Orthorhombic AlInSbBi from first principles

This crystal was built from In2SbBi (P-4m2) by replacing 50% of the In by Al in an ordered pattern.

Method
r2SCAN: meta-GGA DFT (our DFT code), gave the structure
HSE06: hybrid DFT (VASP), relaxed for itself
PBEsol: plane-wave DFT (our DFT code), relaxed for itself
PET-OMAD-S+D3(BJ): machine-learned potential, relaxed for itself

Computing times, on virtual CPUs of a shared AMD EPYC server
Method | k-points | One run
r2SCAN (our DFT code) | 6×6×4 | 45 s on 1 CPU
r2SCAN (VASP) | 6×6×4 | not given
PBEsol (our DFT code) | 6×6×4 | 31 s on 1 CPU
r2SCAN+D3(BJ) (GPAW) | 6×6×4 | not given
HSE06 (VASP) | 4×4×3 | not given
PET-OMAD-S+D3(BJ) | n/a | under 1 s on 1 CPU
One run is the wall time to compute the 4-atom cell from scratch, at fixed geometry with those k-points, plus any analysis of its bands, orbitals and charges, which differs between methods. Semilocal runs correct the energies, forces and stresses of HSE06 (VASP) for a coarse k-mesh, and a single run's time leaves them out.

Spin-orbit coupling is left out of the properties listed below, though the crystal holds Bi and Sb. The HSE06 k-mesh is coarse, which can put its gap about 0.1 eV off.

Structure
The crystal is orthorhombic (Pmm2). Its primitive cell in extended XYZ format, in Å:
4
Lattice="0 -4.5513 0 0 0 4.5806 -6.4658 0 0" pbc="T T T"
Al -1.656 0 2.29
In -4.802 -2.276 0
Sb -3.128 -2.276 2.29
Bi -0.113 0 0

Properties
Property | Method and value
Band gap (eV) | r2SCAN gives 0.00, HSE06 gives 0.19, PBEsol gives 0.00
Formation energy (eV/atom) | r2SCAN gives −0.133, HSE06 gives −0.139, PBEsol gives 0.007, PET-OMAD-S+D3(BJ) gives 0.091
Volume per atom (Å³) | r2SCAN gives 33.70, HSE06 gives 33.45, PBEsol gives 33.27, PET-OMAD-S+D3(BJ) gives 32.02
Bulk modulus (GPa) | PBEsol gives 43, PET-OMAD-S+D3(BJ) gives 47
Shear modulus (GPa) | PBEsol gives 20, PET-OMAD-S+D3(BJ) gives 20
Debye temperature from elasticity (K) | PBEsol gives 192, PET-OMAD-S+D3(BJ) gives 191
Highest TO phonon at Γ (cm⁻¹) | r2SCAN gives 295, PBEsol gives 289, PET-OMAD-S+D3(BJ) gives 300

It has no band gap in r2SCAN. VdW-DF2 in the program VASP disagrees on the volume per atom, giving 37.87 Å³.

Stability
At 0 K, r2SCAN finds no imaginary vibration at the zone centre.